Relaxed structures from a DFT study of GaN (P63mc) with Si on 2.08% of the N sites (9.2×10²⁰ cm⁻³); periodic array of neutral dopants, at the undoped r2SCAN lattice

They can include metastable forms, forms that only their symmetry keeps from distorting, and reference structures, such as a clean host or a free molecule. Many lattices were held, and may come from another functional.

A doped cell (48 Ga, 47 N and 1 Si atoms, net moment 1 μB), relaxed in r2SCAN on the undoped crystal's lattice:
96
Lattice="0 0 10.3689 0 11.0292 0 -9.5516 5.5146 0" pbc="T T T"
Ga -4.765 4.589 0.007
Ga 0 7.365 0.007
Ga -4.786 10.104 0.007
Si 0 1.838 1.91
N -3.184 7.353 1.942
N -6.368 12.867 1.942
N -4.756 4.584 1.958
N -1.62 4.672 1.951
N -6.287 7.339 1.951
N 0 7.375 1.958
N -1.644 10.047 1.951
N -4.795 10.099 1.958
N -7.931 10.187 1.951
N -3.265 12.854 1.951
N -7.907 15.562 1.951
Ga -3.163 3.665 2.587
Ga -4.722 6.411 2.598
Ga -1.599 6.492 2.598
Ga -6.388 9.179 2.587
Ga -3.231 9.156 2.598
Ga 0 9.215 2.587
Ga -4.829 11.925 2.598
Ga -7.953 12.006 2.598
Ga -6.321 14.671 2.598
Ga 0 3.926 2.71
Ga -7.744 6.309 2.71
Ga -1.808 11.824 2.71
N -3.182 3.675 4.539
N -4.759 6.426 4.548
N -1.594 6.452 4.548
N -6.37 9.19 4.539
N -3.199 9.18 4.548
N 0 9.193 4.539
N -4.792 11.941 4.548
N -7.958 11.967 4.548
N -6.353 14.695 4.548
N 0 3.742 4.637
N -7.903 6.401 4.637
N -1.649 11.916 4.637
Ga 0 1.838 5.129
Ga -4.772 4.593 5.193
Ga -1.624 4.623 5.208
Ga -6.328 7.367 5.208
Ga -3.184 7.353 5.204
Ga 0 7.357 5.193
Ga -7.928 10.138 5.208
Ga -4.78 10.108 5.193
Ga -1.6 10.068 5.208
Ga -6.368 12.867 5.204
Ga -3.224 12.881 5.208
Ga -7.952 15.583 5.208
N 0 1.838 7.1
N -4.776 4.596 7.144
N -1.622 4.614 7.139
N -6.336 7.37 7.139
N -3.184 7.353 7.15
N 0 7.352 7.144
N -7.929 10.129 7.139
N -4.775 10.111 7.144
N -1.593 10.075 7.139
N -6.368 12.867 7.15
N -3.215 12.884 7.139
N -7.958 15.589 7.139
Ga 0 3.707 7.69
Ga -7.933 6.418 7.69
Ga -1.619 11.933 7.69
Ga -6.36 3.673 7.79
Ga -3.189 3.679 7.798
Ga -4.769 6.429 7.79
Ga -1.591 6.442 7.79
Ga -6.363 9.194 7.798
Ga -3.192 9.187 7.79
Ga 0 9.185 7.798
Ga -4.783 11.944 7.79
Ga -7.96 11.957 7.79
N 0 3.737 9.613
N -7.907 6.403 9.613
N -1.645 11.918 9.613
N -6.356 3.673 9.736
N -3.172 3.67 9.748
N -4.767 6.425 9.736
N -1.589 6.445 9.736
N -6.379 9.184 9.748
N -3.196 9.188 9.736
N 0 9.204 9.748
N -4.784 11.94 9.736
N -7.963 11.96 9.736
Ga 0 1.838 10.068
Ga -7.948 4.611 10.359
Ga -1.573 4.598 10.359
Ga -6.375 7.335 10.359
Ga -3.184 7.353 10.364
Ga -7.979 10.112 10.359
Ga -1.604 10.126 10.359
Ga -3.176 12.849 10.359
Ga -6.368 12.867 10.364
